Relaxed structures: CuTe

The amount of Cl in a sheet of CuTe was varied, by putting it in place of one Te atom in cells of 32, 16 and 8 atoms. In each cell the atoms and the in-plane lattice relaxed.

Cl substituting for Te in a sheet of CuTe, 6.25% Cl, relaxed in PBEsol (GPAW):
32
Lattice="-6.4372 7.874 0 -6.4372 -7.874 0 0 0 16.893" pbc="T T F"
Te -6.437 -4 6.527
Te -3.219 -3.937 6.498
Te -9.488 0 6.511
Te -6.437 0 6.526
Te -3.387 0 6.511
Te -3.219 3.937 6.498
Te -6.437 4 6.527
Cl 0 0 6.946
Cu -6.437 -5.924 8.247
Cu -9.572 -1.98 8.156
Cu -6.437 -2.014 8.17
Cu -3.303 -1.98 8.156
Cu -9.572 1.98 8.156
Cu -6.437 2.014 8.17
Cu -3.303 1.98 8.156
Cu -6.437 5.924 8.247
Cu -8.072 -3.964 8.665
Cu -4.802 -3.964 8.665
Cu -10.984 0 8.701
Cu -1.891 0 8.701
Cu -8.072 3.964 8.665
Cu -4.802 3.964 8.665
Cu -7.967 0 8.755
Cu -4.907 0 8.755
Te -11.238 -1.947 10.319
Te -1.637 -1.947 10.319
Te -11.238 1.947 10.319
Te -1.637 1.947 10.319
Te -8.025 -2.021 10.36
Te -4.849 -2.021 10.36
Te -8.025 2.021 10.36
Te -4.849 2.021 10.36

Cl substituting for Te in a sheet of CuTe, 12.5% Cl, relaxed in PBEsol (GPAW):
16
Lattice="6.4699 3.9323 0 -6.4699 3.9323 0 0 0 16.893" pbc="T T F"
Te -3.087 3.932 6.464
Te 0 3.932 6.519
Te 3.087 3.932 6.464
Cl 0 0 6.949
Cu -3.235 1.966 8.103
Cu 3.235 1.966 8.103
Cu 0 1.993 8.231
Cu 0 5.871 8.231
Cu -4.623 3.932 8.683
Cu -1.679 3.932 8.704
Cu 1.679 3.932 8.704
Cu 4.623 3.932 8.683
Te -1.614 1.939 10.326
Te 1.614 1.939 10.326
Te -1.614 5.926 10.326
Te 1.614 5.926 10.326

Cl substituting for Te in a sheet of CuTe, 25% Cl, relaxed in PBEsol (GPAW):
8
Lattice="-3.731 3.7315 0 -3.731 -3.7315 0 0 0 16.893" pbc="T T F"
Te -3.731 0 6.587
Cl 0 0 6.986
Cu -3.731 -1.808 8.407
Cu -5.539 0 8.408
Cu -1.923 0 8.408
Cu -3.731 1.808 8.407
Te -1.866 -1.866 10.185
Te -1.866 1.866 10.185
